Relaxed structures: CaPdSi

In CaPdSi, one Pd atom in 8 was replaced by Co, In or Pt. All runs used one cell of 24 atoms, in which the atoms and the lattice relaxed.

CaPdSi (P21/c), relaxed in r2SCAN:
{"group": "P2_1/c", "cell": {"a": 5.898, "b": 5.761, "c": 7.756, "beta": 116.69}, "sites": [["Ca", "4e", 0.2035, 0.6281, 0.8851], ["Pd", "4e", 0.3856, 0.1118, 0.812], ["Si", "4e", 0.2196, 0.1184, 0.047]]}

CaPdSi (P21/c), relaxed in HSE03:
{"group": "P2_1/c", "cell": {"a": 5.904, "b": 5.771, "c": 7.753, "beta": 116.63}, "sites": [["Ca", "4e", 0.2031, 0.6276, 0.8852], ["Pd", "4e", 0.386, 0.1118, 0.8123], ["Si", "4e", 0.2186, 0.1169, 0.0469]]}

Co substituting for Pd in CaPdSi (P21/c), 1 in 8, relaxed in r2SCAN:
24
Lattice="-3.4834 0.0268 6.8332 5.9362 5.8087 0.0304 -5.9194 5.7913 0.0202" pbc="T T T"
Si -4.709 6.561 0.279
Si 1.216 6.504 0.365
Ca -1.604 7.938 0.698
Ca -1.593 2.16 0.868
Pd -2.973 5.21 1.334
Pd 3.027 5.157 1.293
Pd 1.219 2.272 2.157
Pd 1.178 8.054 2.159
Ca -0.168 5.019 2.644
Ca -6.019 5.069 2.673
Si -2.995 3.635 3.109
Si -2.824 9.376 3.113
Si -0.657 8.009 3.715
Si -0.426 2.095 3.953
Ca 2.691 6.563 4.199
Ca -3.355 6.56 4.266
Pd -4.756 3.442 4.737
Pd -4.605 9.412 4.745
Pd -0.505 6.495 5.565
Co -6.504 6.446 5.653
Ca -1.918 3.701 6.037
Ca -1.836 9.516 6.1
Si -4.823 5.129 6.418
Si 1.339 5.198 6.526

Co substituting for Pd in CaPdSi (P21/c), 1 in 8, relaxed in PBEsol:
24
Lattice="-3.4104 0.028 6.8368 5.8399 5.697 0.0462 -5.8204 5.677 0.0089" pbc="T T T"
Si -4.638 6.41 0.262
Si 1.13 6.379 0.326
Ca -1.589 7.802 0.749
Ca -1.563 2.131 0.829
Pd -2.906 5.075 1.332
Pd 2.938 5.086 1.325
Pd 1.2 2.223 2.151
Pd 1.21 7.906 2.157
Ca -0.129 4.948 2.652
Ca -5.922 4.977 2.653
Si -2.837 3.524 3.146
Si -2.787 9.206 3.14
Si -0.618 7.861 3.722
Si -0.517 2.083 3.878
Ca -3.287 6.421 4.243
Ca 2.62 6.412 4.247
Pd -4.64 3.414 4.735
Pd -4.571 9.187 4.77
Co -6.359 6.344 5.635
Pd -0.479 6.357 5.57
Ca -1.849 3.611 6.064
Ca -1.784 9.323 6.09
Si -4.647 5.074 6.455
Si 1.335 5.072 6.574

Co substituting for Pd in CaPdSi (P21/c), 1 in 8, relaxed in HSE03:
24
Lattice="-3.4787 0.0274 6.8547 5.9256 5.8087 0.0297 -5.8979 5.78 0.0277" pbc="T T T"
Si -4.68 6.53 0.294
Si 1.189 6.501 0.357
Ca -1.601 7.926 0.731
Ca -1.586 2.161 0.84
Pd -2.94 5.165 1.341
Pd 3.009 5.167 1.3
Pd 1.198 2.26 2.172
Pd 1.206 8.059 2.169
Ca -0.145 5.027 2.649
Ca -6.008 5.066 2.679
Si -2.905 3.586 3.146
Si -2.831 9.362 3.127
Si -0.624 8.018 3.746
Si -0.505 2.129 3.932
Ca 2.667 6.55 4.239
Ca -3.331 6.549 4.268
Pd -4.711 3.472 4.739
Pd -4.613 9.372 4.769
Pd -0.512 6.483 5.589
Co -6.493 6.458 5.684
Ca -1.906 3.692 6.086
Ca -1.824 9.516 6.107
Si -4.79 5.163 6.432
Si 1.327 5.181 6.551

Co substituting for Pd in CaPdSi (P21/c), 1 in 8, relaxed in HSE06:
24
Lattice="-3.4823 0.0262 6.8509 5.926 5.8 0.0258 -5.8968 5.7698 0.0303" pbc="T T T"
Si -4.68 6.515 0.298
Si 1.187 6.489 0.356
Ca -1.601 7.914 0.734
Ca -1.587 2.158 0.834
Pd -2.935 5.154 1.339
Pd 3.009 5.161 1.296
Pd 1.192 2.255 2.172
Pd 1.206 8.048 2.167
Ca -0.143 5.02 2.647
Ca -6.011 5.058 2.68
Si -2.896 3.573 3.145
Si -2.835 9.344 3.123
Si -0.62 8.008 3.747
Si -0.52 2.132 3.923
Ca 2.661 6.537 4.236
Ca -3.33 6.536 4.262
Pd -4.706 3.471 4.733
Pd -4.616 9.349 4.766
Pd -0.518 6.469 5.586
Co -6.497 6.449 5.683
Ca -1.907 3.682 6.086
Ca -1.825 9.501 6.101
Si -4.788 5.159 6.428
Si 1.322 5.171 6.543

In substituting for Pd in CaPdSi (P21/c), 1 in 8, relaxed in r2SCAN:
24
Lattice="-3.4177 -0.0655 7.0763 5.9004 5.7398 -0.0061 -5.8852 5.7247 -0.0935" pbc="T T T"
Si -4.723 6.396 0.229
Si 1.134 6.447 0.31
Ca -1.596 2.148 0.7
Ca -1.615 7.816 0.925
Pd -2.924 5.004 1.341
Pd 2.932 5.103 1.34
Pd -4.657 7.902 2.09
Pd 1.265 7.973 2.183
Ca -6.02 4.915 2.477
Ca -0.052 5.012 2.702
Si -2.921 9.326 3.15
Si -2.779 3.502 3.22
Si -0.715 2.264 3.606
Si -0.468 7.901 3.902
Ca -3.186 6.432 4.253
Ca 2.527 6.477 4.425
Pd -4.64 3.648 4.84
Pd -4.729 9.061 4.778
In -6.239 6.203 5.426
Pd -0.498 6.317 5.73
Ca -1.768 3.545 6.235
Ca -1.931 9.222 6.207
Si 1.237 4.884 6.704
Si -4.348 5.016 6.855

In substituting for Pd in CaPdSi (P21/c), 1 in 8, relaxed in PBEsol:
24
Lattice="-3.3615 -0.0743 7.0526 5.8225 5.6596 -0.0047 -5.8092 5.6463 -0.1111" pbc="T T T"
Si -4.705 6.301 0.189
Si 1.124 6.343 0.292
Ca -1.593 2.117 0.721
Ca -1.588 7.718 0.875
Pd -2.912 4.962 1.339
Pd 2.899 5.016 1.354
Pd -4.559 7.803 2.048
Pd 1.251 7.854 2.161
Ca -5.917 4.863 2.456
Ca -0.057 4.949 2.68
Si -2.752 3.468 3.214
Si -2.811 9.169 3.156
Si -0.684 2.228 3.586
Si -0.516 7.807 3.841
Ca -3.158 6.33 4.254
Ca 2.5 6.377 4.389
Pd -4.65 8.96 4.745
Pd -4.602 3.567 4.827
In -6.156 6.098 5.382
Pd -0.462 6.215 5.677
Ca -1.736 3.479 6.201
Ca -1.879 9.066 6.195
Si 1.276 4.831 6.706
Si -4.301 4.903 6.843

In substituting for Pd in CaPdSi (P21/c), 1 in 8, relaxed in HSE03:
24
Lattice="-3.4237 -0.0732 7.0893 5.9063 5.7548 -0.0143 -5.8798 5.7282 -0.0923" pbc="T T T"
Si -4.743 6.394 0.222
Si 1.144 6.449 0.311
Ca -1.593 2.158 0.711
Ca -1.606 7.826 0.906
Pd 2.947 5.105 1.332
Pd -2.93 5.011 1.357
Pd -4.641 7.91 2.091
Pd 1.263 7.978 2.191
Ca -6.007 4.918 2.477
Ca -0.061 5.02 2.697
Si -2.779 3.49 3.23
Si -2.872 9.317 3.157
Si -0.699 2.27 3.625
Si -0.504 7.933 3.891
Ca -3.192 6.431 4.266
Ca 2.529 6.483 4.415
Pd -4.653 3.633 4.847
Pd -4.705 9.103 4.771
In -6.26 6.185 5.433
Pd -0.493 6.331 5.734
Ca -1.773 3.545 6.239
Ca -1.929 9.22 6.23
Si 1.262 4.917 6.71
Si -4.352 5.017 6.857

In substituting for Pd in CaPdSi (P21/c), 1 in 8, relaxed in HSE06:
24
Lattice="-3.4257 -0.0717 7.0799 5.9071 5.7503 -0.0143 -5.8812 5.7243 -0.09" pbc="T T T"
Si -4.747 6.387 0.222
Si 1.145 6.445 0.314
Ca -1.592 2.159 0.708
Ca -1.608 7.821 0.908
Pd 2.949 5.104 1.325
Pd -2.933 5.007 1.36
Pd -4.645 7.903 2.092
Pd 1.262 7.977 2.19
Ca -6.01 4.914 2.476
Ca -0.062 5.016 2.694
Si -2.777 3.485 3.228
Si -2.875 9.311 3.152
Si -0.701 2.268 3.622
Si -0.503 7.927 3.89
Ca -3.193 6.427 4.26
Ca 2.528 6.478 4.408
Pd -4.654 3.631 4.841
Pd -4.707 9.094 4.767
In -6.264 6.184 5.428
Pd -0.496 6.325 5.73
Ca -1.776 3.544 6.234
Ca -1.929 9.215 6.223
Si 1.264 4.917 6.698
Si -4.356 5.02 6.846

Pt substituting for Pd in CaPdSi (P21/c), 1 in 8, relaxed in r2SCAN:
24
Lattice="-3.4837 0.0115 6.9174 5.9099 5.7841 0.0057 -5.8972 5.771 0.0191" pbc="T T T"
Si 1.173 6.471 0.341
Si -4.772 6.475 0.35
Ca -1.613 2.142 0.823
Ca -1.573 7.935 0.79
Pd -2.941 5.139 1.329
Pd 2.995 5.124 1.302
Pd 1.196 2.268 2.159
Pd 1.194 8.025 2.167
Ca -6.027 5.039 2.715
Ca -0.152 5.038 2.653
Si -2.896 3.582 3.146
Si -2.844 9.341 3.15
Si -0.564 2.219 3.822
Si -0.617 7.967 3.781
Ca 2.583 6.516 4.242
Ca -3.348 6.528 4.287
Pd -4.681 3.472 4.777
Pd 1.257 3.59 4.759
Pt -6.483 6.447 5.646
Pd -0.529 6.424 5.62
Ca -1.897 3.65 6.127
Ca -1.851 9.431 6.132
Si -4.684 5.081 6.559
Si 1.318 5.127 6.61

Pt substituting for Pd in CaPdSi (P21/c), 1 in 8, relaxed in PBEsol:
24
Lattice="-3.4154 0.0085 6.8959 5.8385 5.6876 0.0257 -5.828 5.6769 -0.0067" pbc="T T T"
Si -4.726 6.364 0.307
Si 1.124 6.359 0.313
Ca -1.592 2.118 0.81
Ca -1.566 7.814 0.793
Pd -2.912 5.055 1.323
Pd 2.933 5.052 1.326
Pd 1.208 2.235 2.145
Pd 1.208 7.896 2.152
Ca -0.131 4.966 2.65
Ca -5.945 4.965 2.674
Si -2.822 3.514 3.152
Si -2.792 9.191 3.156
Si -0.573 2.18 3.777
Si -0.605 7.839 3.754
Ca -3.295 6.408 4.26
Ca 2.557 6.398 4.258
Pd -4.619 3.422 4.763
Pd 1.232 3.512 4.772
Pt -6.358 6.33 5.595
Pd -0.49 6.31 5.597
Ca -1.838 3.571 6.106
Ca -1.806 9.26 6.11
Si -4.558 5.007 6.566
Si 1.333 5.033 6.627

Pt substituting for Pd in CaPdSi (P21/c), 1 in 8, relaxed in HSE03:
24
Lattice="-3.4821 0.0147 6.92 5.9151 5.7895 0.0124 -5.9034 5.7774 0.0173" pbc="T T T"
Si -4.777 6.473 0.347
Si 1.158 6.466 0.342
Ca -1.61 2.148 0.821
Ca -1.576 7.947 0.799
Pd -2.94 5.139 1.324
Pd 2.993 5.131 1.304
Pd 1.199 2.27 2.164
Pd 1.197 8.033 2.175
Ca -6.035 5.049 2.71
Ca -0.151 5.046 2.662
Si -2.886 3.575 3.149
Si -2.844 9.347 3.156
Si -0.572 2.224 3.823
Si -0.619 7.989 3.79
Ca -3.344 6.533 4.284
Ca 2.588 6.522 4.253
Pd -4.682 3.488 4.775
Pd 1.257 3.587 4.765
Pd -0.53 6.437 5.632
Pt -6.48 6.457 5.654
Ca -1.893 3.652 6.13
Ca -1.853 9.441 6.139
Si -4.668 5.106 6.566
Si 1.324 5.142 6.616

Pt substituting for Pd in CaPdSi (P21/c), 1 in 8, relaxed in HSE06:
24
Lattice="-3.485 0.0157 6.9122 5.9154 5.7858 0.0109 -5.9046 5.7746 0.02" pbc="T T T"
Si 1.157 6.46 0.344
Si -4.777 6.469 0.352
Ca -1.611 2.147 0.819
Ca -1.577 7.943 0.799
Pd -2.938 5.137 1.322
Pd 2.994 5.13 1.3
Pd 1.195 2.271 2.162
Pd 1.194 8.03 2.173
Ca -6.038 5.047 2.71
Ca -0.152 5.043 2.662
Si -2.887 3.572 3.144
Si -2.847 9.341 3.151
Si -0.574 2.224 3.82
Si -0.62 7.986 3.79
Ca 2.586 6.519 4.246
Ca -3.346 6.53 4.278
Pd -4.682 3.486 4.769
Pd -4.648 9.356 4.778
Pd -0.534 6.433 5.628
Pt -6.484 6.453 5.651
Ca -1.895 3.651 6.124
Ca -1.857 9.436 6.133
Si -4.669 5.106 6.557
Si 1.321 5.141 6.604
